Computed properties of B4NP2As (Pmm2)

This crystal was modelled from Al4NP2As (Pmm2; itself made from AlP by substitution) by replacing Al by B.

How was it computed?
The geometry is from HSE06 (our DFT code, 420 eV cutoff) under symmetry constraints. Values from r2SCAN (our DFT code) and r2SCAN+SOC (our DFT code) follow a separate relaxation.

Computing times, on virtual CPUs of a shared Intel Xeon server
Method | k-points | One run
HSE06 (our DFT code) | 8×8×3 | 83 s on 2 CPUs
HSE06 (VASP) | 5×5×2 | not given
r2SCAN (our DFT code) | 8×8×3 | 68 s on 1 CPU
r2SCAN+SOC (our DFT code) | 8×8×3 | 87 s on 1 CPU
mBEEF (VASP) | 8×8×3 | not given
r2SCAN0 (our DFT code) | 5×5×2 | 70 s on 1 CPU
RPA@r2SCAN (VASP) | n/a | not given
One run is the wall time to compute the 8-atom cell from scratch, at fixed geometry with those k-points, plus any analysis of its bands, orbitals and charges, which differs between methods. Semilocal runs correct the energies, forces and stresses of HSE06 (VASP) and r2SCAN0 (our DFT code) for a coarse k-mesh, and a single run's time leaves them out. The RPA's time for a cell covers about twenty starts of its program, on the primitive cell and several k-meshes, which count as one run.

A machine-learned potential finds that this structure, once disturbed, distorts and gains at least 78 meV per atom. The formation energy's elemental references include orthorhombic P.

Where are the atoms?
The crystal is orthorhombic (Pmm2). Its primitive cell in fractional coordinates:
a, b, c = 3.105, 3.097, 8.753 Å; α, β, γ = 90°, 90°, 90°
N 0 0.5 0.1304
B 0 0 0.0353
B 0.5 0.5 0.7487
B 0 0 0.4887
B 0.5 0.5 0.2268
P 0 0.5 0.6199
P 0.5 0 0.3587
As 0.5 0 0.8915

What does the calculation predict?
Property | HSE06 | r2SCAN | r2SCAN+SOC
Band gap (eV) | 1.05 | 0.56 | 0.55
Formation energy (eV/atom) | −0.178 | −0.190 | −0.190
Volume per atom (Å³) | 10.52 | 10.64 | 10.64
Harmonic-mean electron mass (m_e) | n/a | 0.320 | n/a

In HSE06 the gap is direct; the valence edge is mainly B p, As p and P p; the conduction edge is mainly B p and N s. r2SCAN0 typically makes a semiconductor's gap 0.7 eV too wide. The hybrid r2SCAN0 in our DFT code disagrees on the band gap, giving 1.89 eV. AM05 in the program VASP disagrees on the band gap, giving 0.17 eV. The cohesive energies that follow leave out zero-point motion and spin-orbit coupling. Auxiliary-field quantum Monte Carlo (AFQMC, in our DFT code with VASP) gives a cohesive energy of 5.07 ± 0.05 eV/atom at the HSE06 geometry, while PBEsol gives 5.59, r2SCAN gives 5.08, Hartree-Fock gives 3.08 and the RPA on Hartree-Fock's orbitals gives 4.70.

What is known of its stability?
At 0 K, PBEsol in our DFT code finds no imaginary vibration at the zone centre, though the machine-learned potential SevenNet-l3i5 finds it unstable, with imaginary vibration at the zone centre (down to 588i cm⁻¹). The RPA's numerical error is about 5 meV per atom in a crystal with a clear gap and 15 in one without, or at times three times that, so it doesn't resolve smaller differences. In RPA@r2SCAN (VASP), at the HSE06 geometry, this crystal's formation energy from the elements is −0.215 eV/atom.